Computed properties of MoFe2AuN (P4/mmm)

This crystal was derived from CrMn2AuN (P4/mmm) by replacing Mn by Fe, then replacing Cr by Mo.

How was it computed?
PBEsol: plane-wave DFT (VASP), gave the structure
PET-OMat-S: machine-learned potential, relaxed for itself

Computing times, on virtual CPUs of a shared Intel Xeon server
Method | k-points | One run
PBEsol (VASP) | 11×11×11 | not given
mBEEF (VASP) | 11×11×11 | not given
LAK (VASP) | 11×11×11 | not given
PET-OMat-S | n/a | under 1 s on 1 CPU
PBEsol+DMFT (w2dynamics) | 16×16×14 | 12 min on 8 CPUs
One run is the wall time to compute the 5-atom cell from scratch, at fixed geometry with those k-points, plus any analysis of its bands, orbitals and charges, which differs between methods. DMFT's k-points and times are for primitive cells, which can have fewer atoms, and one run covers its bands and all the iterations of its loop.

The anisotropy is the energy with the spins across an axis, as a mean over such directions, less that with them along it. Here that axis is the crystal's main axis of symmetry. It is the spin-orbit part alone, with no dipolar or shape energy, for a perfectly ordered crystal at 0 K, from the magnetic force theorem on a finer k-mesh than the one listed (in the first method, 17×17×16). In tests on 17 metals, PBEsol gave the measured sign for 16, but came within a factor of two for only 10. Bulk MoFe2AuN was computed with parallel spins. At its relaxed geometry under PBEsol, the lower of two antiparallel starts ends within 15 meV per magnetic atom, so the true order is left open.

Where are the atoms?
The crystal is tetragonal (P4/mmm). Its primitive cell in POSCAR format:
MoFe2AuN
1.0
3.8921 0 0
0 3.8921 0
0 0 4.0202
N Mo Fe Au
1 1 2 1
Direct
0 0 0.5
0 0 0
0 0.5 0.5
0.5 0 0.5
0.5 0.5 0

What does the calculation predict?
Method | Formation energy (eV/atom) | Spin moment per atom (μB) | Volume per atom (Å³) | Magnetocrystalline anisotropy (positive for an easy axis), in meV/atom
PBEsol | −0.118 | 0.97 | 12.18 | 0.069
PET-OMat-S | −0.068 | n/a | 12.70 | n/a

It has no band gap in PBEsol, and the states at the Fermi level are mainly Fe d and Mo d. With levels on about a quarter more k-points along each axis than its usual fine mesh, PBEsol gives a magnetocrystalline anisotropy (positive for an easy axis) of 0.056 meV/atom. LDA in the program GPAW has no result, as it didn't converge within the allowed steps. Dynamical mean-field theory (PBEsol+DMFT in w2dynamics; U = 7.2 eV and J = 0.82 eV on Fe d; U = 3.7 eV and J = 0.53 eV on Mo d; a static U of 6 eV on N p) describes the paramagnet at 600 K. Such results depend on U and J, and some true Mott insulators stay metals. The paramagnet is a metal whose quasiparticles are damped, so its mass enhancement is rough. It has a mass enhancement of 3.7 and unscreened d moments of up to 1.7 μB.

What is known of its stability?
At 0 K, PET-OMat-S finds no imaginary vibration in a supercell of 40 atoms.